Crystal record: Cs2In3 (I4/mmm)

The starting structure is a guess, made by putting other elements into a known structure and scaling its cell.

How was it computed?
PBEsol: plane-wave DFT (VASP), gave the structure
HSE06: hybrid DFT (our DFT code), at the PBEsol geometry

Computing times, on virtual CPUs of a shared AMD EPYC server
Method | k-points | One run
PBEsol (VASP) | 4×4×4 | not given
HLE17 (VASP) | 4×4×4 | not given
r2SCAN (GPAW) | 4×4×4 | not given
HSE06 (our DFT code) | 2×2×2 | 42 s on 1 CPU
r2SCANh+SOC (our DFT code) | 2×2×2 | 1.7 min on 4 CPUs
One run is the wall time to compute the 10-atom cell from scratch, at fixed geometry with those k-points, plus any analysis of its bands, orbitals and charges, which differs between methods.

A machine-learned potential finds that this structure, once disturbed, distorts and gains at least 6 meV per atom. A review of the runs doubts the band gap from HSE06 (our DFT code) and r2SCANh+SOC (our DFT code), as the k-mesh, or the interpolation on it, may be too coarse.

Where are the atoms?
The crystal is tetragonal (I4/mmm). Its primitive cell in JSON:
{"lattice_angstrom": [[0.0, -6.9331, 0.0], [-6.9331, 0.0, 0.0], [3.4665, -3.4665, -8.1381]], "species": ["In", "In", "In", "In", "In", "In", "Cs", "Cs", "Cs", "Cs"], "fractional": [[0.1414, 0.8586, 0.7172], [0.8586, 0.1414, 0.2828], [0.0, 0.7036, 0.0], [0.0, 0.2964, 0.0], [0.7036, 0.0, 0.0], [0.2964, 0.0, 0.0], [0.75, 0.75, 0.5], [0.25, 0.25, 0.5], [0.3877, 0.6123, 0.2247], [0.6123, 0.3877, 0.7753]]}

What does the calculation predict?
Method | Band gap (eV) | Formation energy (eV/atom) | Volume per atom (Å³)
PBEsol | 0.00 | −0.189 | 39.12
HSE06 | 0.15 | n/a | n/a

It has no band gap in PBEsol. The machine-learned potential PET-OMat-S disagrees on the volume per atom, giving 44.08 Å³.

What has been measured?
The measured lattice constant a is 6.91 Å (quoted by Yatsenko et al., 1985), while PBEsol gives 6.933 Å. The measured lattice constant c is 16.512 Å (quoted by Yatsenko et al., 1985), while PBEsol gives 16.276 Å. The measured volume per atom is 39.42 Å³ (quoted by Yatsenko et al., 1985), while PBEsol gives 39.12 Å³.

What is known of its stability?
At 0 K, PBEsol in our DFT code finds no imaginary vibration at the zone centre, though the machine-learned potential PET-OMat-S finds it unstable, with imaginary vibration at the zone centre (down to 31i cm⁻¹).